Trigonal Ba2RhPtO6 from first principles

This crystal was derived from Ba2CoPtO6 (P-3m1) by replacing Co by Rh.

The geometry is from r2SCAN (VASP, 520 eV cutoff) under symmetry constraints. Single-point runs followed with LDA+SOC (VASP). Values from PBEsol (VASP) and the machine-learned potential SevenNet-l3i5 follow a separate relaxation.

Computing times, on virtual CPUs of a shared Intel Xeon server
Method | k-points | One run
r2SCAN (VASP) | 7×7×6 | not given
r2SCAN (GPAW) | 7×7×6 | 6.1 min on 8 CPUs
PBEsol (VASP) | 7×7×6 | not given
LDA+SOC (VASP) | 7×7×6 | not given
MS-PBEl (VASP) | 7×7×6 | not given
TPSS (VASP) | 7×7×6 | not given
HSE12 (VASP) | 4×4×4 | not given
HSE06 (VASP) | 6×6×6 | not given
SevenNet-l3i5 | n/a | under 1 s on 1 CPU
PBEsol+DMFT (w2dynamics) | 8×8×8 | not given
One run is the wall time to compute the 10-atom cell from scratch, at fixed geometry with those k-points, plus any analysis of its bands, orbitals and charges, which differs between methods. HSE06 (VASP) takes its exact exchange from every second k-point along each axis. DMFT's k-points and times are for primitive cells, which can have fewer atoms, and one run covers its bands and all the iterations of its loop.

A machine-learned potential finds that this structure, once disturbed, distorts and gains at least 36 meV per atom. r2SCAN tends to overstate a metal's moments. r2SCAN often misses the gap of magnetic compounds like this one. The density of states is a broadened average over interpolated bands, and can be 20% or more from the value at the Fermi level itself. The spins were started parallel, and another order may lie lower.

The crystal is trigonal (P-3m1). Its primitive cell in POSCAR format:
Ba2RhPtO6
1.0
5.7238 0 0
-2.8619 4.9569 0
0 0 5.2203
O Rh Ba Pt
6 1 2 1
Direct
0.1564 0.8436 0.75
0.8436 0.1564 0.25
0.1564 0.3127 0.75
0.8436 0.6873 0.25
0.6873 0.8436 0.75
0.3127 0.1564 0.25
0 0 0
0.3333 0.6667 0.25
0.6667 0.3333 0.75
0 0 0.5

Formation energy (eV/atom): r2SCAN gives −1.790, PBEsol gives −1.676
Spin moment per atom (μB): r2SCAN gives 0.10, PBEsol gives 0.07, LDA+SOC gives 0.00
Volume per atom (Å³): r2SCAN gives 14.81, PBEsol gives 14.40, SevenNet-l3i5 gives 15.73
Density of states at E_F (states/eV per atom): r2SCAN gives 0.39, PBEsol gives 0.55, LDA+SOC gives 0.52

It has no band gap in r2SCAN, and the states at the Fermi level are mainly Rh d and O p. Dynamical mean-field theory (PBEsol+DMFT in w2dynamics; U = 4.5 eV and J = 0.67 eV on Rh d; a static U of 8 eV on O p) describes the paramagnet at 600 K. Such results depend on U and J, and some true Mott insulators stay metals. The paramagnet is a Fermi liquid. It has a mass enhancement of 1.2 and no large unscreened d moment.

At 0 K, SevenNet-l3i5 finds it unstable, with imaginary vibration at the zone centre (down to 49i cm⁻¹).